Relaxed structures: Sc2GaN3

A uniaxial stress strained Sc2GaN3 along [001]. Positive strain is tensile. The atoms and the rest of the lattice relaxed, so that the only stress is the imposed one.

Sc2GaN3 (I4/mmm), -1.5% uniaxial strain along [001], relaxed in PBEsol (Quantum ESPRESSO):
{"group": "I4/mmm", "cell": {"a": 3.135, "c": 12.939}, "sites": [["Ga", "2a", 0, 0, 0], ["N", "2b", 0, 0, 0.5], ["N", "4e", 0, 0, 0.1638], ["Sc", "4e", 0, 0, 0.3365]]}

Sc2GaN3 (I4/mmm), -3% uniaxial strain along [001], relaxed in PBEsol (Quantum ESPRESSO):
{"group": "I4/mmm", "cell": {"a": 3.151, "c": 12.742}, "sites": [["Ga", "2a", 0, 0, 0], ["N", "2b", 0, 0, 0.5], ["N", "4e", 0, 0, 0.1634], ["Sc", "4e", 0, 0, 0.3363]]}

Sc2GaN3 (I4/mmm), -4.5% uniaxial strain along [001], relaxed in PBEsol (Quantum ESPRESSO):
{"group": "I4/mmm", "cell": {"a": 3.168, "c": 12.544}, "sites": [["Ga", "2a", 0, 0, 0], ["N", "2b", 0, 0, 0.5], ["N", "4e", 0, 0, 0.163], ["Sc", "4e", 0, 0, 0.3362]]}

Sc2GaN3 (I4/mmm), -4.5% uniaxial strain along [001], other dimensions held, relaxed in PBEsol (Quantum ESPRESSO):
{"group": "I4/mmm", "cell": {"a": 3.121, "c": 12.544}, "sites": [["Ga", "2a", 0, 0, 0], ["N", "2b", 0, 0, 0.5], ["N", "4e", 0, 0, 0.1634], ["Sc", "4e", 0, 0, 0.336]]}
